Computed properties of WMo2ReS8 (Pm)

The starting structure is that of MoS2 (R3m), with 1/4 of the Mo replaced by W and 1/4 of the Mo replaced by Re in one ordered arrangement.

How was it computed?
GPAW relaxed the cell in PBE+D3(BJ), with GPAW's PBE PAW data sets, plane waves to 500 eV, Gaussian smearing of 0.1 eV, D3(BJ) dispersion.

Computing times, on virtual CPUs of a shared server
Method | k-points | One run
PBE+D3(BJ) (GPAW) | 5×10×3 | 2.3 min on 6 CPUs
One run is the wall time to compute the 12-atom cell from scratch, at fixed geometry with those k-points, plus any analysis of its bands, orbitals and charges, which differs between methods.

The density of states is a broadened average over interpolated bands, and can be 20% or more from the value at the Fermi level itself. The orbitals' densities at the program's own Fermi level add up to more than the PBE+D3(BJ) density of states. Two such values in three are over 10% too low, and some by half. The formation energy's elemental references include the S8 molecule.

Where are the atoms?
data_WMo2ReS8
_symmetry_space_group_name_H-M 'Pm'
_symmetry_Int_Tables_number 6
_cell_length_a 6.258
_cell_length_b 3.134
_cell_length_c 10.902
_cell_angle_alpha 90
_cell_angle_beta 106.62
_cell_angle_gamma 90
loop_
_atom_site_label
_atom_site_fract_x
_atom_site_fract_y
_atom_site_fract_z
S1 0.5544 0 0.2905
S2 0.1137 0 0.3781
S3 0.8034 0.5 0.5413
S4 0.3652 0.5 0.6277
S5 0.0553 0 0.7891
S6 0.6091 0 0.8772
S7 0.2962 0.5 0.0399
S8 0.8663 0.5 0.1246
Mo1 0.2538 0.5 0.2547
Mo2 0.4997 0 0.4999
W1 0.7505 0.5 0.7515
Re1 0.9925 0 0.9935

What does the calculation predict?
Method | Formation energy (eV/atom) | Volume per atom (Å³) | Density of states within 0.4 eV of E_F (states/eV per atom)
PBE+D3(BJ) | −0.850 | 17.08 | 0.32

It has no band gap in PBE+D3(BJ), and the states at the Fermi level are mainly Re d and Mo d.